Relaxed structures: InGaAsSb

In InGaAsSb, every As atom was replaced by N or P. Each began in the structure of InGaAsSb, and the atoms and the lattice relaxed within its symmetry.

InGaAsSb (P3m1), relaxed in SCAN (VASP):
{"group": "P3m1", "cell": {"a": 4.303, "c": 7.095}, "sites": [["As", "1b", "1/3", "2/3", 0.1508], ["Ga", "1b", "1/3", "2/3", 0.4984], ["In", "1c", "2/3", "1/3", 0.0248], ["Sb", "1c", "2/3", "1/3", 0.6261]]}

InGaNSb (P3m1), relaxed in PBEsol (Quantum ESPRESSO):
{"group": "P3m1", "cell": {"a": 3.868, "c": 6.582}, "sites": [["Ga", "1b", "1/3", "2/3", 0.4439], ["In", "1c", "2/3", "1/3", 0.0709], ["N", "1b", "1/3", "2/3", 0.1496], ["Sb", "1c", "2/3", "1/3", 0.6356]]}

InGaNSb (P3m1), relaxed in LDA (VASP):
{"group": "P3m1", "cell": {"a": 3.841, "c": 6.523}, "sites": [["Ga", "1b", "1/3", "2/3", 0.4444], ["In", "1c", "2/3", "1/3", 0.0699], ["N", "1b", "1/3", "2/3", 0.1502], ["Sb", "1c", "2/3", "1/3", 0.6355]]}

InGaNSb (P3m1), relaxed in SCAN (VASP):
{"group": "P3m1", "cell": {"a": 3.89, "c": 6.565}, "sites": [["Ga", "1b", "1/3", "2/3", 0.4465], ["In", "1c", "2/3", "1/3", 0.0693], ["N", "1b", "1/3", "2/3", 0.1507], ["Sb", "1c", "2/3", "1/3", 0.6336]]}

InGaPSb (P3m1), relaxed in PBEsol (Quantum ESPRESSO):
{"group": "P3m1", "cell": {"a": 4.219, "c": 6.951}, "sites": [["Ga", "1b", "1/3", "2/3", 0.4909], ["In", "1c", "2/3", "1/3", 0.032], ["P", "1b", "1/3", "2/3", 0.1503], ["Sb", "1c", "2/3", "1/3", 0.6268]]}

InGaPSb (P3m1), relaxed in LDA (VASP):
{"group": "P3m1", "cell": {"a": 4.188, "c": 6.904}, "sites": [["Ga", "1b", "1/3", "2/3", 0.491], ["In", "1c", "2/3", "1/3", 0.0316], ["P", "1b", "1/3", "2/3", 0.1506], ["Sb", "1c", "2/3", "1/3", 0.6268]]}

InGaPSb (P3m1), held on the lattice of InGaAsSb, relaxed in PBEsol (Quantum ESPRESSO):
{"group": "P3m1", "cell": {"a": 4.298, "c": 7.085}, "sites": [["Ga", "1b", "1/3", "2/3", 0.4907], ["In", "1c", "2/3", "1/3", 0.0324], ["P", "1b", "1/3", "2/3", 0.1509], ["Sb", "1c", "2/3", "1/3", 0.6259]]}

InGaPSb (P3m1), held on the lattice of InGaAsSb, relaxed in LDA (VASP):
{"group": "P3m1", "cell": {"a": 4.261, "c": 7.027}, "sites": [["Ga", "1b", "1/3", "2/3", 0.4909], ["In", "1c", "2/3", "1/3", 0.0319], ["P", "1b", "1/3", "2/3", 0.1512], ["Sb", "1c", "2/3", "1/3", 0.626]]}

InGaPSb (P3m1), held on the lattice of InGaAsSb, relaxed in SCAN (VASP):
{"group": "P3m1", "cell": {"a": 4.304, "c": 7.096}, "sites": [["Ga", "1b", "1/3", "2/3", 0.491], ["In", "1c", "2/3", "1/3", 0.0312], ["P", "1b", "1/3", "2/3", 0.1518], ["Sb", "1c", "2/3", "1/3", 0.626]]}
